Relaxed structures: CaZrO3

One point defect at a time was put into strained CaZrO3: Zr vacancy; O interstitial. The perfect cell has 30 atoms. Its lattice was held, and the atoms relaxed.

CaZrO3 (P3m1), under +2% of biaxial strain in the (0001) plane (on the ordered crystal's own axes), relaxed in LDA (Quantum ESPRESSO):
{"group": "P3m1", "cell": {"a": 3.596, "c": 5.451}, "sites": [["Ca", "1c", "2/3", "1/3", 0.2348], ["O", "1a", 0, 0, 0.3816], ["O", "1b", "1/3", "2/3", 0.961], ["O", "1c", "2/3", "1/3", 0.6814], ["Zr", "1a", 0, 0, 0.7412]]}

A neutral Zr vacancy in CaZrO3 (P3m1), under +2% of biaxial strain in the (0001) plane (on the ordered crystal's own axes), 30-atom cell, spin-polarized, relaxed in LDA (Quantum ESPRESSO):
29
Lattice="5.394 -3.1142 0 0 6.2285 0 0 0 10.9017" pbc="T T T"
Ca 3.452 4.233 1.036
Ca 5.367 0.959 1.347
Ca 1.851 1.096 1.347
O 3.562 -0.125 2.059
O 1.887 3.201 2.059
O 5.204 3.221 2.453
O 4.409 3.68 3.312
O 5.358 1.016 3.57
O 1.797 1.076 3.57
Zr 3.549 0.201 4.065
Zr 1.598 3.05 4.065
O 2.516 4.773 4.793
O 3.335 1.905 5.367
O 0.015 2.383 5.367
Ca 3.688 4.096 6.506
Ca 1.701 1.149 6.755
Ca 5.247 1.062 6.755
O 3.49 -0.094 7.546
O 1.824 3.248 7.546
O 5.341 3.142 7.603
O 5.328 1.023 9.115
O 1.776 1.098 9.115
Zr 3.538 0.067 9.476
Zr 1.708 3.126 9.476
O 3.506 4.201 9.517
Zr 5.37 3.125 9.56
O 3.635 1.994 10.753
O 0.088 2.079 10.753
O 1.535 5.339 10.786

A neutral O interstitial in CaZrO3 (P3m1), under +2% of biaxial strain in the (0001) plane (on the ordered crystal's own axes), 30-atom cell, relaxed in LDA (Quantum ESPRESSO):
31
Lattice="5.394 -3.1142 0 0 6.2285 0 0 0 10.9017" pbc="T T T"
O 1.085 5.535 0.269
Ca 5.236 1.016 1.44
Ca 1.68 1.086 1.44
Ca 3.537 4.119 1.41
O 3.461 -0.037 2.156
O 1.705 3.15 2.156
O 5.262 3.123 2.249
O 1.727 1.033 3.796
O 5.305 1.001 3.796
O 3.494 4.144 3.84
Zr 3.51 -0.016 4.125
Zr 1.711 3.096 4.125
Zr 5.301 3.101 4.176
O 5.335 -1.074 5.282
O 3.539 2.045 5.282
O 1.71 5.174 5.306
Ca 1.781 0.941 6.749
Ca 0.018 4.115 6.749
Ca 3.566 4.103 6.734
O 3.634 -0.025 7.502
O 1.781 2.994 7.502
O 5.365 3.064 7.486
O 3.58 4.095 9.028
O 1.8 0.879 9.171
O 0.08 4.13 9.171
Zr 3.687 -0.033 9.449
Zr 1.814 2.951 9.449
Zr 5.293 3.106 9.475
O 2.208 4.886 10.548
O 5.339 -1.081 10.645
O 3.548 2.044 10.645
